Relaxed structures: Sr2PtAgAs2

Films of Sr2PtAgAs2 with (11-20) faces were cut to different thicknesses. Each has the bulk's composition, and bare surfaces. The in-plane lattice was held at the bulk's, and all atoms relaxed.

The (11-20) surface of Sr2PtAgAs2 (P-6m2), 4.3 Å film, relaxed in PBEsol (VASP):
12
Lattice="8.7293 0 0 0 7.5113 0 0 0 15.1683" pbc="T T F"
As 4.365 2.822 6.106
As 0 1.447 6.543
Ag 0 3.938 6.454
Sr 2.162 6.667 6.659
Sr 6.568 6.667 6.659
Pt 4.365 4.75 7.518
Pt 4.365 0.994 7.65
Sr 2.162 2.911 8.509
Sr 6.568 2.911 8.509
As 0 5.202 8.625
Ag 0 0.183 8.714
As 4.365 6.577 9.063

The (11-20) surface of Sr2PtAgAs2 (P-6m2), 6.5 Å film, relaxed in PBEsol (VASP):
18
Lattice="8.7293 0 0 0 7.5113 0 0 0 17.3367" pbc="T T F"
As 0 1.025 6.246
As 4.365 3.827 6.485
Sr 2.208 6.368 6.571
Sr 6.521 6.368 6.571
Ag 0 3.46 6.734
Pt 4.365 1.417 6.84
Ag 0 0.252 8.668
Sr 2.238 2.5 8.668
Sr 6.491 2.5 8.668
Pt 4.365 4.907 8.668
As 0 5.153 8.668
As 4.365 7.361 8.668
Pt 4.365 1.417 10.496
Ag 0 3.46 10.603
Sr 2.208 6.368 10.765
Sr 6.521 6.368 10.765
As 4.365 3.827 10.852
As 0 1.025 11.091

The (11-20) surface of Sr2PtAgAs2 (P-6m2), 8.7 Å film, relaxed in PBEsol (VASP):
24
Lattice="8.7293 0 0 0 7.5113 0 0 0 19.505" pbc="T T F"
As 0 1.009 6.379
As 4.365 3.777 6.395
Ag 0 3.481 6.542
Sr 2.253 6.394 6.613
Sr 6.477 6.394 6.613
Pt 4.365 1.411 6.929
Pt 4.365 4.925 8.527
As 0 5.078 8.501
Sr 2.174 2.515 8.635
Sr 6.555 2.515 8.635
Ag 0 0.122 8.761
As 4.365 7.446 8.823
As 4.365 3.69 10.682
Ag 0 3.878 10.744
Sr 2.174 6.271 10.87
Sr 6.555 6.271 10.87
Pt 4.365 1.169 10.978
As 0 1.323 11.004
Pt 4.365 5.167 12.576
Sr 2.253 2.639 12.892
Sr 6.477 2.639 12.892
Ag 0 7.237 12.963
As 4.365 0.021 13.11
As 0 4.764 13.126
